Relaxed structures from a DFT study of In on Y's site in Y2O3 (Ia-3)

They can include metastable forms and reference structures, such as a clean host or a free molecule. Learned potentials proposed many of the starting structures, and made any amorphous part.

A periodic cell (InO48Y31, charge -1, net moment 1 μB), relaxed in DD-RSH-CAM:
80
Lattice="0 0 -10.6087 0 10.6087 0 10.6087 0 0" pbc="T T T"
Y 7.964 7.614 -10.603
Y 2.643 8.306 -10.599
O 3.819 1.384 -9.562
O 6.777 3.921 -9.567
O 1.482 6.667 -9.566
O 9.048 9.18 -9.476
O 9.472 1.56 -9.184
O 1.048 3.82 -9.227
O 6.348 6.778 -9.226
O 4.284 9.129 -9.223
O 6.666 1.045 -9.128
O 3.921 4.261 -9.128
O 9.22 6.322 -9.132
O 1.427 9.474 -9.051
Y 5.297 2.649 -8.315
Y 10.595 7.964 -8.308
Y 8.304 0.011 -7.967
Y 2.295 5.298 -7.962
Y 7.604 5.296 -7.963
Y 2.992 10.601 -7.968
Y 10.601 2.643 -7.618
Y 5.313 7.961 -7.607
O 1.383 1.049 -6.791
O 9.221 4.258 -6.782
O 3.922 6.35 -6.794
O 6.686 9.566 -6.78
O 4.26 1.482 -6.689
O 6.349 3.817 -6.688
O 1.043 6.778 -6.691
O 9.563 9.127 -6.67
O 1.481 3.922 -6.351
O 6.789 6.685 -6.351
O 3.828 9.222 -6.353
O 9.127 1.388 -6.326
Y 10.606 0.001 -5.306
Y 2.648 2.296 -5.314
Y 7.96 3.004 -5.296
Y 5.301 5.302 -5.308
Y 10.606 5.306 -5.308
Y 2.647 7.604 -5.314
Y 7.96 8.312 -5.303
Y 5.302 10.607 -5.305
O 6.777 1.385 -4.262
O 3.816 3.922 -4.261
O 9.123 6.687 -4.261
O 1.478 9.221 -4.29
O 1.045 1.483 -3.944
O 9.565 3.831 -3.924
O 4.259 6.79 -3.926
O 6.349 9.123 -3.924
O 3.919 1.044 -3.833
O 6.684 4.26 -3.821
O 1.385 6.349 -3.832
O 9.222 9.558 -3.822
Y 5.296 2.648 -3.007
Y 0.008 7.965 -2.996
Y 7.614 0.008 -2.646
Y 3.004 5.314 -2.65
Y 8.311 5.307 -2.65
Y 2.302 10.595 -2.647
Y 0.01 2.643 -2.306
Y 5.306 7.961 -2.299
O 9.18 1.134 -1.562
O 1.387 4.285 -1.482
O 6.686 6.35 -1.487
O 3.94 9.565 -1.484
O 6.321 1.478 -1.39
O 4.257 3.828 -1.389
O 9.557 6.789 -1.388
O 1.133 9.049 -1.43
O 1.558 1.428 -1.137
O 6.787 9.223 -1.053
O 9.127 3.941 -1.046
O 3.83 6.688 -1.045
Y 5.304 -0.001 -0.002
In 10.607 -0.001 -0.003
Y 7.962 2.303 -0.016
Y 2.642 2.993 -0.009
Y 0 5.305 -0.003
Y 5.304 5.303 -0.004

A periodic cell (InO48Y31, charge -2), relaxed in DD-RSH-CAM:
80
Lattice="0 0 -10.6087 0 10.6087 0 10.6087 0 0" pbc="T T T"
Y 5.305 5.319 -10.602
Y 10.602 5.296 -10.606
Y 7.974 7.632 -10.579
Y 2.644 8.276 -10.57
In 0.194 0.198 -10.414
O 3.805 1.388 -9.563
O 6.748 3.935 -9.569
O 1.48 6.61 -9.584
O 9.015 9.165 -9.403
O 1.045 3.805 -9.221
O 6.356 6.781 -9.211
O 4.339 9.13 -9.227
O 6.61 1.026 -9.128
O 3.924 4.269 -9.12
O 9.208 6.297 -9.126
O 9.23 1.775 -9.033
O 1.578 9.229 -8.832
Y 5.29 2.642 -8.319
Y 10.581 7.939 -8.268
Y 8.275 0.038 -7.964
Y 2.29 5.29 -7.968
Y 7.602 5.281 -7.96
Y 3.005 10.586 -7.954
Y 10.585 2.654 -7.604
Y 5.327 7.968 -7.6
O 1.387 1.046 -6.803
O 3.927 6.348 -6.797
O 6.692 9.569 -6.764
O 4.269 1.489 -6.684
O 6.348 3.812 -6.681
O 9.219 4.279 -6.75
O 1.04 6.748 -6.675
O 9.556 9.117 -6.643
O 9.129 1.382 -6.271
O 1.489 3.925 -6.34
O 6.798 6.683 -6.341
O 3.859 9.22 -6.329
Y 5.319 0.007 -5.304
Y 2.642 2.291 -5.319
Y 7.968 3.009 -5.281
Y 0.006 5.305 -5.29
Y 5.304 5.305 -5.304
Y 2.649 7.603 -5.329
Y 7.971 8.316 -5.286
Y 0.003 10.602 -5.313
O 6.78 1.398 -4.253
O 3.812 3.928 -4.261
O 1.482 9.209 -4.313
O 9.132 6.691 -4.25
O 1.026 1.481 -3.999
O 3.934 1.041 -3.861
O 9.568 3.845 -3.916
O 4.268 6.799 -3.926
O 6.359 9.132 -3.917
O 6.683 4.269 -3.811
O 1.398 6.356 -3.829
O 9.234 9.558 -3.797
Y 5.28 2.649 -3.007
Y 0.03 7.974 -2.978
Y 2.341 10.581 -2.67
Y 7.632 0.03 -2.634
Y 3.009 5.328 -2.64
Y 8.315 5.322 -2.638
Y 0.038 2.645 -2.334
Y 5.322 7.971 -2.293
O 9.165 1.204 -1.592
O 1.382 4.338 -1.479
O 6.691 6.359 -1.477
O 3.966 9.556 -1.492
O 6.297 1.483 -1.401
O 1.774 1.577 -1.379
O 4.279 3.859 -1.39
O 9.557 6.811 -1.375
O 1.206 9.015 -1.445
O 9.117 3.966 -1.053
O 6.811 9.234 -1.051
O 3.844 6.693 -1.04
Y 5.295 0.004 -0.007
Y 7.938 2.341 -0.028
Y 2.654 3.005 -0.023

A periodic cell (InO48Y31, charge +1, net moment 1 μB), relaxed in DD-RSH-CAM:
80
Lattice="0 0 -10.6087 0 10.6087 0 10.6087 0 0" pbc="T T T"
Y 5.308 0.017 -10.607
Y 7.954 2.298 -10.607
Y 2.652 2.991 -10.596
In 10.573 0.101 -10.514
Y 2.733 8.291 -10.535
O 3.833 1.389 -9.561
O 6.797 3.922 -9.566
O 1.498 6.711 -9.566
O 9.164 9.28 -9.617
O 9.585 1.496 -9.224
O 1.05 3.834 -9.232
O 6.357 6.802 -9.24
O 4.26 9.129 -9.211
O 1.368 9.624 -9.194
O 6.697 1.049 -9.134
O 3.921 4.258 -9.134
O 9.231 6.381 -9.146
Y 5.314 2.663 -8.308
Y 0.006 7.978 -8.336
Y 2.998 0.027 -7.957
Y 8.317 0.005 -7.962
Y 2.308 5.313 -7.962
Y 7.614 5.314 -7.969
Y 0.012 2.658 -7.611
Y 5.312 7.955 -7.601
O 1.387 1.049 -6.778
O 9.23 4.252 -6.805
O 3.919 6.362 -6.787
O 6.691 9.572 -6.798
O 4.26 1.494 -6.691
O 6.358 3.829 -6.693
O 1.046 6.807 -6.697
O 9.571 9.135 -6.706
O 9.137 1.38 -6.358
O 1.495 3.926 -6.37
O 6.785 6.693 -6.364
O 3.809 9.237 -6.347
Y 5.319 0.009 -5.32
Y 10.603 0.014 -5.304
Y 2.666 2.332 -5.327
Y 7.96 2.999 -5.316
Y 0.004 5.279 -5.335
Y 5.308 5.308 -5.31
Y 2.66 7.604 -5.3
Y 7.937 8.315 -5.332
O 6.798 1.381 -4.254
O 3.832 3.923 -4.256
O 9.108 6.667 -4.291
O 1.484 9.226 -4.149
O 1.074 1.501 -3.921
O 9.568 3.803 -3.923
O 4.25 6.78 -3.919
O 6.342 9.128 -3.927
O 9.213 9.548 -3.854
O 3.925 1.06 -3.819
O 6.696 4.258 -3.828
O 1.371 6.33 -3.846
Y 10.539 7.888 -3.111
Y 5.328 2.667 -3.005
Y 2.364 0.083 -2.712
Y 2.998 5.293 -2.652
Y 8.298 5.281 -2.665
Y 7.616 10.593 -2.646
Y 10.595 2.631 -2.292
Y 5.293 7.948 -2.31
O 1.384 4.207 -1.487
O 6.704 6.359 -1.496
O 3.835 9.549 -1.471
O 9.25 0.997 -1.431
O 6.362 1.48 -1.389
O 4.254 3.809 -1.386
O 9.602 6.815 -1.407
O 0.849 9.031 -1.267
O 9.128 3.919 -1.054
O 6.747 9.226 -1.055
O 1.452 1.272 -1.011
O 3.828 6.684 -1.035
Y 0.01 5.308 -0.009
Y 5.318 5.295 -0.007
Y 7.966 7.631 -0.023
